Relaxed structures: BiSbI6

In a sheet of BiSbI6, every Bi atom was replaced by Sc or As. Each began in the structure of BiSbI6, and the atoms and the in-plane lattice relaxed within its symmetry.

A sheet of ScSbI6, relaxed in PBEsol (GPAW):
8
Lattice="7.3495 0 0 -3.6747 6.3648 0 0 0 16.4047" pbc="T T F"
I 2.314 0.051 6.512
I 6.149 1.979 6.512
I 2.562 4.335 6.512
Sc 0 0 8.202
Sb 3.675 2.122 8.202
I 5.036 0.051 9.892
I 1.201 1.979 9.892
I 4.788 4.335 9.892

A sheet of AsSbI6, relaxed in PBEsol (GPAW):
8
Lattice="7.2782 0 0 -3.6391 6.3031 0 0 0 16.3079" pbc="T T F"
I 2.289 0.025 6.447
I 6.112 1.969 6.447
I 2.517 4.308 6.447
As 0 0 8.154
Sb 3.639 2.101 8.154
I 4.989 0.025 9.861
I 1.166 1.969 9.861
I 4.762 4.308 9.861

A sheet of AsSbI6, relaxed in PBE (VASP):
8
Lattice="7.4918 0 0 -3.7459 6.4881 0 0 0 16.3079" pbc="T T F"
I 2.326 0.083 6.428
I 6.257 1.973 6.428
I 2.655 4.432 6.428
As 0 0 8.154
Sb 3.746 2.163 8.154
I 5.165 0.083 9.88
I 1.235 1.973 9.88
I 4.837 4.432 9.88

A sheet of AsSbI6, relaxed in r2SCAN (GPAW):
8
Lattice="7.4073 0 0 -3.7036 6.4149 0 0 0 16.3079" pbc="T T F"
I 2.322 0.05 6.437
I 6.204 1.986 6.437
I 2.586 4.38 6.437
As 0 0 8.154
Sb 3.704 2.138 8.154
I 5.086 0.05 9.871
I 1.204 1.986 9.871
I 4.821 4.38 9.871
